Relaxed structures: AuCuSi2

One point defect at a time was put into AuCuSi2: Au-on-Si antisite; Si-on-Cu antisite; Si-on-Au antisite. The perfect cell has 32 atoms. Its lattice was held, and the atoms relaxed.

AuCuSi2 (P2/m), relaxed in PBEsol:
{"group": "P2/m", "cell": {"a": 3.873, "b": 4.1, "c": 4.368, "beta": 104.16}, "sites": [["Au", "1g", 0.5, 0, 0.5], ["Cu", "1a", 0, 0, 0], ["Si", "2n", 0.3107, 0.5, 0.1714]]}

AuCuSi2 (P2/m), relaxed in r2SCAN:
{"group": "P2/m", "cell": {"a": 3.914, "b": 4.102, "c": 4.439, "beta": 105.21}, "sites": [["Au", "1g", 0.5, 0, 0.5], ["Cu", "1a", 0, 0, 0], ["Si", "2n", 0.3125, 0.5, 0.168]]}

A neutral Au-on-Si antisite in AuCuSi2 (P2/m), 32-atom cell, relaxed in PBEsol:
32
Lattice="0 -8.1998 0 1.6783 0 8.4812 -7.7467 4.0999 -0.0528" pbc="T T T"
Cu -0.148 -4.013 0.1
Cu -0.148 -0.087 0.1
Cu -4.142 -4.094 0.177
Cu -4.142 -0.006 0.177
Si -6.711 2.05 0.534
Si -2.871 -6.15 0.608
Au -6.711 -2.05 0.719
Si -2.842 -2.05 0.657
Au -2.377 -4.115 2.017
Au -2.377 0.015 2.017
Au -6.202 -4.323 2.09
Au -6.202 0.224 2.09
Si -5.977 -2.05 3.286
Si -2.084 -6.15 3.44
Si -2.083 -2.05 3.408
Si -5.943 2.05 3.655
Cu -1.219 -4.092 4.3
Cu -1.219 -0.008 4.3
Cu -5.112 -4.043 4.376
Cu -5.112 -0.057 4.376
Si -3.927 -2.05 4.839
Si -0.025 -6.15 4.866
Si -3.886 2.05 4.944
Si -0.132 -2.05 5
Au 0.339 -4.151 6.308
Au -3.41 -4.068 6.266
Au -3.41 -0.032 6.266
Au 0.339 0.051 6.308
Si -3.181 2.05 7.625
Si -3.14 -2.05 7.676
Si 0.636 -2.05 7.668
Si 0.714 -6.15 7.751

A neutral Au-on-Si antisite in AuCuSi2 (P2/m), 32-atom cell, relaxed in r2SCAN:
32
Lattice="0 -8.2048 0 1.6111 0 8.5624 -7.8279 4.1024 0.0241" pbc="T T T"
Cu -0.243 -4.029 0.14
Cu -0.243 -0.073 0.14
Cu -4.248 -4.097 0.244
Cu -4.248 -0.005 0.244
Si -6.905 2.051 0.596
Si -3.021 -6.154 0.679
Si -2.956 -2.051 0.691
Au -6.838 -2.051 0.825
Au -2.519 -4.114 2.117
Au -2.519 0.012 2.117
Au -6.408 -4.36 2.213
Au -6.408 0.257 2.213
Si -6.035 -2.051 3.41
Si -2.078 -6.154 3.548
Si -2.058 -2.051 3.514
Si -5.962 2.051 3.809
Cu -0.931 -4.084 4.109
Cu -0.931 -0.019 4.109
Cu -4.909 -4.052 4.23
Cu -4.909 -0.05 4.23
Si -0.001 -6.154 4.931
Si -3.913 -2.051 4.943
Si -0.073 -2.051 5.081
Si -3.882 2.051 5.057
Au 0.183 -4.166 6.423
Au -3.599 -4.069 6.423
Au -3.599 -0.033 6.423
Au 0.183 0.063 6.423
Si 0.457 -2.051 7.786
Si -3.41 2.051 7.803
Si 0.51 -6.154 7.916
Si -3.352 -2.051 7.854

A neutral Si-on-Cu antisite in AuCuSi2 (P2/m), 32-atom cell, relaxed in PBEsol (doubtful: the result may have an error that comes from the set-up or the analysis):
32
Lattice="0 -8.1998 0 1.6783 0 8.4812 -7.7467 4.0999 -0.0528" pbc="T T T"
Cu -3.997 0.005 0.091
Si -0.462 0.005 0.502
Si -6.616 -2.033 0.623
Si -6.616 2.043 0.623
Si -2.82 -6.156 0.69
Si -2.82 -2.034 0.69
Au -6.218 -4.095 2.003
Au -6.3 0.005 2.024
Au -2.496 -4.095 2.079
Au -2.35 0.005 2.111
Si -2.189 -6.15 3.514
Si -6.049 -2.038 3.456
Si -2.189 -2.04 3.514
Si -6.049 2.048 3.456
Cu -1.295 -4.095 4.343
Cu -5.222 -4.095 4.36
Cu -5.251 0.005 4.388
Cu -1.388 0.005 4.541
Si -4.037 -2.033 4.931
Si -4.037 2.043 4.931
Si -0.141 -6.18 4.954
Si -0.141 -2.01 4.954
Au -3.547 -4.095 6.256
Au 0.306 -4.095 6.293
Au -3.548 0.005 6.312
Au 0.457 0.005 6.417
Si -3.124 -2.073 7.639
Si -3.124 2.083 7.639
Si 0.71 -6.07 7.726
Si 0.71 -2.12 7.726
Cu -1.946 -4.095 8.248
Cu -5.738 0.005 8.163

A neutral Si-on-Au antisite in AuCuSi2 (P2/m), 32-atom cell, relaxed in PBEsol (doubtful: the result may have an error that comes from the set-up or the analysis):
{"group": "C2/m", "cell": {"a": 15.494, "b": 8.2, "c": 8.646, "beta": 101.58}, "sites": [["Au", "2a", 0, 0, 0], ["Au", "4i", 0.1231, 0.5, 0.4992], ["Au", "4i", 0.1282, 0, 0.5006], ["Au", "4i", 0.2472, 0, 0.9987], ["Cu", "4i", 0.0862, 0, 0.7737], ["Cu", "4i", 0.0908, 0.5, 0.7989], ["Cu", "4i", 0.1466, 0.5, 0.1984], ["Cu", "4i", 0.1637, 0, 0.2237], ["Si", "2b", 0, 0.5, 0], ["Si", "8j", 0.0149, 0.2479, 0.833], ["Si", "8j", 0.1235, 0.2512, 0.3356], ["Si", "8j", 0.1286, 0.2515, 0.6649], ["Si", "8j", 0.2337, 0.2521, 0.1621]]}

A neutral Si-on-Au antisite in AuCuSi2 (P2/m), 32-atom cell, relaxed in r2SCAN (doubtful: the result may have an error that comes from the set-up or the analysis):
{"group": "C2/m", "cell": {"a": 15.656, "b": 8.205, "c": 8.713, "beta": 100.48}, "sites": [["Au", "2a", 0, 0, 0], ["Au", "4i", 0.1241, 0.5, 0.5002], ["Au", "4i", 0.1278, 0, 0.5013], ["Au", "4i", 0.248, 0, 0.9995], ["Cu", "4i", 0.0839, 0, 0.7716], ["Cu", "4i", 0.0889, 0.5, 0.7991], ["Cu", "4i", 0.1477, 0.5, 0.2002], ["Cu", "4i", 0.1684, 0, 0.2298], ["Si", "2b", 0, 0.5, 0], ["Si", "8j", 0.0131, 0.2479, 0.8307], ["Si", "8j", 0.1229, 0.2509, 0.3349], ["Si", "8j", 0.1289, 0.2515, 0.6667], ["Si", "8j", 0.2352, 0.2527, 0.1643]]}
